Relaxed structures: CdHg3Se2Te2

In CdHg3Se2Te2, every Cd atom was replaced by Mg or Zn. Each began in the structure of CdHg3Se2Te2, and the atoms and the lattice relaxed within its symmetry.

CdHg3Se2Te2 (Cmm2), relaxed in PBEsol (our DFT code):
{"group": "Cmm2", "cell": {"a": 8.931, "b": 8.937, "c": 6.309}, "sites": [["Cd", "2a", 0, 0, 0.9718], ["Hg", "2b", 0, 0.5, 0.9958], ["Hg", "4c", 0.25, 0.25, 0.5156], ["Se", "4e", 0, 0.2522, 0.7512], ["Te", "4d", 0.2452, 0, 0.2494]]}

CdHg3Se2Te2 (Cmm2), relaxed in LDA (GPAW):
{"group": "Cmm2", "cell": {"a": 8.829, "b": 8.829, "c": 6.229}, "sites": [["Cd", "2a", 0, 0, 0.9738], ["Hg", "2b", 0, 0.5, 0.9955], ["Hg", "4c", 0.25, 0.25, 0.5148], ["Se", "4e", 0, 0.2513, 0.7519], ["Te", "4d", 0.245, 0, 0.2487]]}

CdHg3Se2Te2 (Cmm2), relaxed in vdW-DF3-opt1 (Quantum ESPRESSO):
{"group": "Cmm2", "cell": {"a": 8.994, "b": 8.996, "c": 6.35}, "sites": [["Cd", "2a", 0, 0, 0.0316], ["Hg", "2b", 0, 0.5, 0.0017], ["Hg", "4c", 0.25, 0.25, 0.4833], ["Se", "4d", 0.2472, 0.5, 0.2487], ["Te", "4e", 0, 0.2435, 0.7514]]}

CdHg3Se2Te2 (Cmm2), relaxed in HSE06 (our DFT code):
{"group": "Cmm2", "cell": {"a": 9.015, "b": 9.031, "c": 6.335}, "sites": [["Cd", "2a", 0, 0, 0.9722], ["Hg", "2b", 0, 0.5, 0.997], ["Hg", "4c", 0.25, 0.25, 0.5145], ["Se", "4e", 0, 0.2522, 0.751], ["Te", "4d", 0.2457, 0, 0.2499]]}

CdHg3Se2Te2 (Cmm2), relaxed in revM06 (VASP):
{"group": "Cmm2", "cell": {"a": 9.034, "b": 9.036, "c": 6.321}, "sites": [["Cd", "2a", 0, 0, 0.9551], ["Hg", "2b", 0, 0.5, 0.0166], ["Hg", "4c", 0.25, 0.25, 0.5154], ["Se", "4e", 0, 0.2565, 0.7507], ["Te", "4d", 0.2393, 0, 0.2481]]}

MgHg3Se2Te2 (Cmm2), relaxed in vdW-DF3-opt1 (Quantum ESPRESSO):
{"group": "Cmm2", "cell": {"a": 8.923, "b": 8.963, "c": 6.306}, "sites": [["Hg", "2b", 0, 0.5, 0.0137], ["Hg", "4c", 0.25, 0.25, 0.5167], ["Mg", "2a", 0, 0, 0.9505], ["Se", "4e", 0, 0.253, 0.7561], ["Te", "4d", 0.2345, 0, 0.2451]]}

MgHg3Se2Te2 (Cmm2), relaxed in HSE06 (our DFT code):
{"group": "Cmm2", "cell": {"a": 8.956, "b": 8.973, "c": 6.298}, "sites": [["Hg", "2b", 0, 0.5, 0.0075], ["Hg", "4c", 0.25, 0.25, 0.5152], ["Mg", "2a", 0, 0, 0.9599], ["Se", "4e", 0, 0.2503, 0.7551], ["Te", "4d", 0.239, 0, 0.246]]}

ZnHg3Se2Te2 (Cmm2), relaxed in LDA (GPAW):
{"group": "Cmm2", "cell": {"a": 8.643, "b": 8.722, "c": 6.112}, "sites": [["Hg", "2b", 0, 0.5, 0.9982], ["Hg", "4c", 0.25, 0.25, 0.4838], ["Se", "4d", 0.2396, 0, 0.2383], ["Te", "4e", 0, 0.2335, 0.7642], ["Zn", "2a", 0, 0, 0.0292]]}

ZnHg3Se2Te2 (Cmm2), relaxed in vdW-DF3-opt1 (Quantum ESPRESSO):
{"group": "Cmm2", "cell": {"a": 8.792, "b": 8.886, "c": 6.222}, "sites": [["Hg", "2b", 0, 0.5, 0.9933], ["Hg", "4c", 0.25, 0.25, 0.4818], ["Se", "4d", 0.2408, 0, 0.2387], ["Te", "4e", 0, 0.2314, 0.765], ["Zn", "2a", 0, 0, 0.0357]]}

ZnHg3Se2Te2 (Cmm2), relaxed in HSE06 (our DFT code):
{"group": "Cmm2", "cell": {"a": 8.859, "b": 8.881, "c": 6.223}, "sites": [["Hg", "2b", 0, 0.5, 0.9929], ["Hg", "4c", 0.25, 0.25, 0.4842], ["Se", "4d", 0.2416, 0, 0.2397], ["Te", "4e", 0, 0.2337, 0.7624], ["Zn", "2a", 0, 0, 0.0344]]}

ZnHg3Se2Te2 (Cmm2), relaxed in revM06 (VASP):
{"group": "Cmm2", "cell": {"a": 8.827, "b": 8.919, "c": 6.213}, "sites": [["Hg", "2b", 0, 0.5, 0.9677], ["Hg", "4c", 0.25, 0.25, 0.483], ["Se", "4d", 0.2458, 0, 0.2407], ["Te", "4e", 0, 0.227, 0.7658], ["Zn", "2a", 0, 0, 0.0532]]}

ZnHg3Se2Te2 (Cmm2), held on the lattice of CdHg3Se2Te2, relaxed in PBEsol (our DFT code):
{"group": "Cmm2", "cell": {"a": 8.931, "b": 8.937, "c": 6.309}, "sites": [["Hg", "2b", 0, 0.5, 0.0013], ["Hg", "4c", 0.25, 0.25, 0.5155], ["Se", "4e", 0, 0.2395, 0.7614], ["Te", "4d", 0.2347, 0, 0.2376], ["Zn", "2a", 0, 0, 0.9696]]}

ZnHg3Se2Te2 (Cmm2), held on the lattice of CdHg3Se2Te2, relaxed in LDA (GPAW):
{"group": "Cmm2", "cell": {"a": 8.829, "b": 8.829, "c": 6.229}, "sites": [["Hg", "2b", 0, 0.5, 0.0007], ["Hg", "4c", 0.25, 0.25, 0.4853], ["Se", "4d", 0.2387, 0, 0.2378], ["Te", "4e", 0, 0.2349, 0.7628], ["Zn", "2a", 0, 0, 0.0276]]}

ZnHg3Se2Te2 (Cmm2), held on the lattice of CdHg3Se2Te2, relaxed in vdW-DF3-opt1 (Quantum ESPRESSO):
{"group": "Cmm2", "cell": {"a": 8.994, "b": 8.996, "c": 6.35}, "sites": [["Hg", "2b", 0, 0.5, 0.9966], ["Hg", "4c", 0.25, 0.25, 0.4836], ["Se", "4d", 0.2392, 0, 0.238], ["Te", "4e", 0, 0.2332, 0.7634], ["Zn", "2a", 0, 0, 0.0332]]}

ZnHg3Se2Te2 (Cmm2), held on the lattice of CdHg3Se2Te2, relaxed in HSE06 (our DFT code):
{"group": "Cmm2", "cell": {"a": 9.015, "b": 9.03, "c": 6.337}, "sites": [["Hg", "2b", 0, 0.5, 0.009], ["Hg", "4c", 0.25, 0.25, 0.5152], ["Se", "4e", 0, 0.2407, 0.7598], ["Te", "4d", 0.2345, 0, 0.2381], ["Zn", "2a", 0, 0, 0.965]]}
